Relaxed structures: MgCN2

Hydrostatic pressure was applied to MgCN2. The atoms and the lattice relaxed at each pressure.

MgCN2 (R-3m), relaxed in LDA (CP2K):
{"group": "R-3m", "cell": {"a": 3.234, "c": 14.097}, "sites": [["C", "3b", 0, 0, 0.5], ["Mg", "3a", 0, 0, 0], ["N", "6c", 0, 0, 0.413]]}

MgCN2 (R-3m), at 4 GPa, relaxed in r2SCAN (VASP):
{"group": "R-3m", "cell": {"a": 3.201, "c": 14.071}, "sites": [["C", "3b", 0, 0, 0.5], ["Mg", "3a", 0, 0, 0], ["N", "6c", 0, 0, 0.4131]]}

MgCN2 (R-3m), at 4 GPa, relaxed in PBEsol (VASP):
{"group": "R-3m", "cell": {"a": 3.198, "c": 14.099}, "sites": [["C", "3b", 0, 0, 0.5], ["Mg", "3a", 0, 0, 0], ["N", "6c", 0, 0, 0.4129]]}

MgCN2 (R-3m), at 4 GPa, relaxed in LDA (CP2K):
{"group": "R-3m", "cell": {"a": 3.18, "c": 14.043}, "sites": [["C", "3b", 0, 0, 0.5], ["Mg", "3a", 0, 0, 0], ["N", "6c", 0, 0, 0.4129]]}

MgCN2 (R-3m), at 8 GPa, relaxed in r2SCAN (VASP):
{"group": "R-3m", "cell": {"a": 3.155, "c": 14.024}, "sites": [["C", "3b", 0, 0, 0.5], ["Mg", "3a", 0, 0, 0], ["N", "6c", 0, 0, 0.4131]]}

MgCN2 (R-3m), at 8 GPa, relaxed in PBEsol (VASP):
{"group": "R-3m", "cell": {"a": 3.15, "c": 14.054}, "sites": [["C", "3b", 0, 0, 0.5], ["Mg", "3a", 0, 0, 0], ["N", "6c", 0, 0, 0.4129]]}

MgCN2 (R-3m), at 8 GPa, relaxed in LDA (CP2K):
{"group": "R-3m", "cell": {"a": 3.134, "c": 13.997}, "sites": [["C", "3b", 0, 0, 0.5], ["Mg", "3a", 0, 0, 0], ["N", "6c", 0, 0, 0.4129]]}

MgCN2 (R-3m), at 12 GPa, relaxed in r2SCAN (VASP):
{"group": "R-3m", "cell": {"a": 3.114, "c": 13.984}, "sites": [["C", "3b", 0, 0, 0.5], ["Mg", "3a", 0, 0, 0], ["N", "6c", 0, 0, 0.413]]}

MgCN2 (R-3m), at 12 GPa, relaxed in PBEsol (VASP):
{"group": "R-3m", "cell": {"a": 3.108, "c": 14.017}, "sites": [["C", "3b", 0, 0, 0.5], ["Mg", "3a", 0, 0, 0], ["N", "6c", 0, 0, 0.4129]]}

MgCN2 (R-3m), at 12 GPa, relaxed in LDA (CP2K):
{"group": "R-3m", "cell": {"a": 3.093, "c": 13.958}, "sites": [["C", "3b", 0, 0, 0.5], ["Mg", "3a", 0, 0, 0], ["N", "6c", 0, 0, 0.4128]]}

MgCN2 (R-3m), at 16 GPa, relaxed in r2SCAN (VASP):
{"group": "R-3m", "cell": {"a": 3.078, "c": 13.949}, "sites": [["C", "3b", 0, 0, 0.5], ["Mg", "3a", 0, 0, 0], ["N", "6c", 0, 0, 0.413]]}

MgCN2 (R-3m), at 16 GPa, relaxed in PBEsol (VASP):
{"group": "R-3m", "cell": {"a": 3.07, "c": 13.984}, "sites": [["C", "3b", 0, 0, 0.5], ["Mg", "3a", 0, 0, 0], ["N", "6c", 0, 0, 0.4128]]}

MgCN2 (R-3m), at 16 GPa, relaxed in LDA (CP2K):
{"group": "R-3m", "cell": {"a": 3.057, "c": 13.923}, "sites": [["C", "3b", 0, 0, 0.5], ["Mg", "3a", 0, 0, 0], ["N", "6c", 0, 0, 0.4128]]}
